Tetragonal SrSnBi2 from first principles

The starting structure is that of SrCdBi2 (I4/mmm), with Cd replaced by Sn.

The geometry is from PBEsol (GPAW, 550 eV cutoff) under symmetry constraints. Values from the machine-learned potential PET-OMAD-S, r2SCAN (VASP) and PBE (VASP) follow a separate relaxation.

Computing times, on virtual CPUs of a shared server
Method | k-points | One run
PBEsol (GPAW) | 7×7×7 | 4.3 min on 8 CPUs
PBE (VASP) | 7×7×7 | not given
r2SCAN (VASP) | 7×7×7 | not given
PET-OMAD-S | n/a | under 1 s on 1 CPU
One run is the wall time to compute the 8-atom cell from scratch, at fixed geometry with those k-points, plus any analysis of its bands, orbitals and charges, which differs between methods.

The density of states is a broadened average over interpolated bands, and can be 20% or more from the value at the Fermi level itself. The k-mesh alone can make changes of about 3% in the density of states, so its trend here is hardly resolved.

The crystal is tetragonal (I4/mmm). Its primitive cell in POSCAR format:
SrSnBi2
1.0
-3.4166 0 3.4166
-3.4166 0 -3.4166
0 -10.3515 3.4166
Sr Sn Bi
2 2 4
Direct
0.1211 0.8789 0.7577
0.8789 0.1211 0.2423
0.75 0.75 0.5
0.25 0.25 0.5
0.6302 0.3698 0.7396
0 0.5 0
0.3698 0.6302 0.2604
0.5 0 0

Property | PBEsol | PET-OMAD-S | r2SCAN | PBE
Formation energy (eV/atom) | −0.425 | −0.451 | −0.380 | −0.375
Volume per atom (Å³) | 30.21 | 30.03 | 31.55 | 32.03
Density of states at E_F (states/eV per atom) | 0.59 | n/a | 0.54 | 0.61
Highest phonon at Γ (cm⁻¹) | n/a | 124 | n/a | 119

It has no band gap in PBEsol, and the states at the Fermi level are mainly Bi p and Sn p. Local-orbital BLYP in the program SIESTA disagrees on the volume per atom, giving 37.65 Å³.

At 0 K, PBE finds it unstable, with imaginary vibration at the zone centre (down to 28i cm⁻¹).